Relaxed structures: SnSi3

In SnSi3, every Sn atom was replaced by C or Ge. Each began in the structure of SnSi3, and the atoms and the lattice relaxed within its symmetry.

GeSi3 (P-4m2), held on the lattice of SnSi3, relaxed in PBEsol (VASP):
{"group": "P-4m2", "cell": {"a": 4.026, "c": 5.731}, "sites": [["Ge", "1d", 0, 0, 0.5], ["Si", "1b", 0.5, 0.5, 0], ["Si", "2g", 0, 0.5, 0.7553]]}
